Relaxed structures: LiH4GaO4

In LiH4GaO4, every Li atom was replaced by Na, Cu or Ag. Each began in the structure of LiH4GaO4, and the atoms and the lattice relaxed within its symmetry.

LiH4GaO4 (P2/m), unstable to distortion according to a learned potential, relaxed in PBE+D3(BJ) (Quantum ESPRESSO):
{"group": "P2/m", "cell": {"a": 4.563, "b": 3.138, "c": 5.322, "beta": 90.84}, "sites": [["Ga", "1a", 0, 0, 0], ["H", "2m", 0.4353, 0, 0.3065], ["H", "2n", 0.4388, 0.5, 0.84], ["Li", "1f", 0, 0.5, 0.5], ["O", "2m", 0.2212, 0, 0.3137], ["O", "2n", 0.2232, 0.5, 0.8425]]}
